Relaxed structures: CdZn2Se3

In CdZn2Se3, one Zn atom in 12 (site 1 of 2) was replaced by Li, Mg or Ga. All runs used one cell of 36 atoms, in which the atoms and the lattice relaxed.

Li substituting for Zn (site 1 of 2) in CdZn2Se3 (P63mc), 1 in 12, relaxed in PBEsol:
{"group": "P31m", "cell": {"a": 7.033, "c": 20.303}, "sites": [["Cd", "1a", 0, 0, 0.3268], ["Cd", "2b", "1/3", "2/3", 0.3306], ["Cd", "3c", 0, 0.6697, 0.8304], ["Li", "1a", 0, 0, 0.0065], ["Se", "1a", 0, 0, 0.1991], ["Se", "1a", 0, 0, 0.5428], ["Se", "1a", 0, 0, 0.8841], ["Se", "2b", "1/3", "2/3", 0.2027], ["Se", "2b", "1/3", "2/3", 0.5418], ["Se", "2b", "1/3", "2/3", 0.8848], ["Se", "3c", 0, 0.6587, 0.0424], ["Se", "3c", 0, 0.6657, 0.7011], ["Se", "3c", 0, 0.6693, 0.3841], ["Zn", "1a", 0, 0, 0.6636], ["Zn", "2b", "1/3", "2/3", 0.007], ["Zn", "2b", "1/3", "2/3", 0.6624], ["Zn", "3c", 0, 0.6621, 0.1609], ["Zn", "3c", 0, 0.6676, 0.504]]}

Mg substituting for Zn (site 1 of 2) in CdZn2Se3 (P63mc), 1 in 12, relaxed in PBEsol:
{"group": "P31m", "cell": {"a": 7.076, "c": 20.269}, "sites": [["Cd", "1a", 0, 0, 0.3295], ["Cd", "2b", "1/3", "2/3", 0.3326], ["Cd", "3c", 0, 0.6637, 0.8295], ["Mg", "1a", 0, 0, 0.0047], ["Se", "1a", 0, 0, 0.2001], ["Se", "1a", 0, 0, 0.5423], ["Se", "1a", 0, 0, 0.879], ["Se", "2b", "1/3", "2/3", 0.2033], ["Se", "2b", "1/3", "2/3", 0.5412], ["Se", "2b", "1/3", "2/3", 0.8835], ["Se", "3c", 0, 0.6533, 0.0438], ["Se", "3c", 0, 0.6656, 0.7002], ["Se", "3c", 0, 0.6688, 0.3839], ["Zn", "1a", 0, 0, 0.6632], ["Zn", "2b", "1/3", "2/3", 0.004], ["Zn", "2b", "1/3", "2/3", 0.6619], ["Zn", "3c", 0, 0.663, 0.1644], ["Zn", "3c", 0, 0.6676, 0.5042]]}

Ga substituting for Zn (site 1 of 2) in CdZn2Se3 (P63mc), 1 in 12, relaxed in PBEsol:
{"group": "P31m", "cell": {"a": 7.086, "c": 20.297}, "sites": [["Cd", "1a", 0, 0, 0.3317], ["Cd", "2b", "1/3", "2/3", 0.3319], ["Cd", "3c", 0, 0.6631, 0.8292], ["Ga", "1a", 0, 0, 0.004], ["Se", "1a", 0, 0, 0.2016], ["Se", "1a", 0, 0, 0.5418], ["Se", "1a", 0, 0, 0.8819], ["Se", "2b", "1/3", "2/3", 0.202], ["Se", "2b", "1/3", "2/3", 0.5414], ["Se", "2b", "1/3", "2/3", 0.8836], ["Se", "3c", 0, 0.6618, 0.0431], ["Se", "3c", 0, 0.6664, 0.7003], ["Se", "3c", 0, 0.6668, 0.3838], ["Zn", "1a", 0, 0, 0.6625], ["Zn", "2b", "1/3", "2/3", 0.0035], ["Zn", "2b", "1/3", "2/3", 0.662], ["Zn", "3c", 0, 0.6663, 0.1653], ["Zn", "3c", 0, 0.667, 0.5042]]}
